Relaxed structures: In3GaAs3Sb

In In3GaAs3Sb, every Ga atom was replaced by B or Al. Each began in the structure of In3GaAs3Sb, and the atoms and the lattice relaxed within its symmetry.

In3GaAs3Sb (Pm), relaxed in LDA (CP2K):
{"group": "Pm", "cell": {"a": 7.41, "b": 4.272, "c": 7.427, "beta": 109.38}, "sites": [["As", "1a", 0.3764, 0, 0.1272], ["As", "1a", 0.8838, 0, 0.6152], ["As", "1b", 0.3602, 0.5, 0.6208], ["Ga", "1b", 0.0053, 0.5, 0.5123], ["In", "1a", 0.0078, 0, 0.9886], ["In", "1a", 0.4997, 0, 0.5019], ["In", "1b", 0.4876, 0.5, 0.9943], ["Sb", "1b", 0.8792, 0.5, 0.1398]]}

In3BAs3Sb (Pm), relaxed in PBEsol (our DFT code):
{"group": "Pm", "cell": {"a": 7.254, "b": 4.083, "c": 7.346, "beta": 110.12}, "sites": [["As", "1a", 0.3739, 0, 0.1325], ["As", "1a", 0.904, 0, 0.5958], ["As", "1b", 0.3261, 0.5, 0.6122], ["B", "1b", 0.0132, 0.5, 0.5096], ["In", "1a", 0.0022, 0, 0.9777], ["In", "1a", 0.5021, 0, 0.5063], ["In", "1b", 0.488, 0.5, 0.9913], ["Sb", "1b", 0.8907, 0.5, 0.1746]]}

In3BAs3Sb (Pm), relaxed in SOGGA (VASP):
{"group": "Pm", "cell": {"a": 7.229, "b": 4.059, "c": 7.33, "beta": 110.07}, "sites": [["As", "1a", 0.374, 0, 0.1332], ["As", "1a", 0.9041, 0, 0.5953], ["As", "1b", 0.3259, 0.5, 0.6123], ["B", "1b", 0.0123, 0.5, 0.5103], ["In", "1a", 0.0021, 0, 0.9769], ["In", "1a", 0.5027, 0, 0.5067], ["In", "1b", 0.4883, 0.5, 0.9906], ["Sb", "1b", 0.8906, 0.5, 0.1748]]}

In3BAs3Sb (Pm), relaxed in HSE06 (our DFT code):
{"group": "Pm", "cell": {"a": 7.274, "b": 4.134, "c": 7.34, "beta": 110.09}, "sites": [["As", "1a", 0.3753, 0, 0.1295], ["As", "1a", 0.9019, 0, 0.5993], ["As", "1b", 0.3272, 0.5, 0.612], ["B", "1b", 0.0135, 0.5, 0.5079], ["In", "1a", 0.0035, 0, 0.9828], ["In", "1a", 0.4989, 0, 0.5033], ["In", "1b", 0.4887, 0.5, 0.9927], ["Sb", "1b", 0.8911, 0.5, 0.1725]]}

In3AlAs3Sb (Pm), relaxed in PBEsol (our DFT code):
{"group": "Pm", "cell": {"a": 7.455, "b": 4.302, "c": 7.485, "beta": 109.34}, "sites": [["Al", "1b", 0.0065, 0.5, 0.5161], ["As", "1a", 0.3756, 0, 0.1259], ["As", "1a", 0.8834, 0, 0.614], ["As", "1b", 0.3608, 0.5, 0.6209], ["In", "1a", 0.0066, 0, 0.9872], ["In", "1a", 0.4988, 0, 0.5003], ["In", "1b", 0.4882, 0.5, 0.9941], ["Sb", "1b", 0.8802, 0.5, 0.1415]]}

In3AlAs3Sb (Pm), relaxed in SOGGA (VASP):
{"group": "Pm", "cell": {"a": 7.432, "b": 4.289, "c": 7.464, "beta": 109.32}, "sites": [["Al", "1b", 0.0066, 0.5, 0.5166], ["As", "1a", 0.3757, 0, 0.126], ["As", "1a", 0.8828, 0, 0.6137], ["As", "1b", 0.3612, 0.5, 0.6211], ["In", "1a", 0.0066, 0, 0.9867], ["In", "1a", 0.4985, 0, 0.5003], ["In", "1b", 0.4883, 0.5, 0.9942], ["Sb", "1b", 0.8803, 0.5, 0.1414]]}

In3AlAs3Sb (Pm), relaxed in HSE06 (our DFT code):
{"group": "Pm", "cell": {"a": 7.478, "b": 4.315, "c": 7.51, "beta": 109.4}, "sites": [["Al", "1b", 0.0061, 0.5, 0.5145], ["As", "1a", 0.3757, 0, 0.126], ["As", "1a", 0.8839, 0, 0.6145], ["As", "1b", 0.3606, 0.5, 0.6212], ["In", "1a", 0.0065, 0, 0.988], ["In", "1a", 0.4987, 0, 0.5003], ["In", "1b", 0.4883, 0.5, 0.9949], ["Sb", "1b", 0.8802, 0.5, 0.1406]]}

In3AlAs3Sb (Pm), relaxed in LDA (CP2K):
{"group": "Pm", "cell": {"a": 7.402, "b": 4.272, "c": 7.429, "beta": 109.34}, "sites": [["Al", "1b", 0.0062, 0.5, 0.5153], ["As", "1a", 0.3756, 0, 0.1261], ["As", "1a", 0.8838, 0, 0.614], ["As", "1b", 0.3604, 0.5, 0.6207], ["In", "1a", 0.0064, 0, 0.9877], ["In", "1a", 0.4992, 0, 0.5009], ["In", "1b", 0.4884, 0.5, 0.9942], ["Sb", "1b", 0.88, 0.5, 0.1412]]}
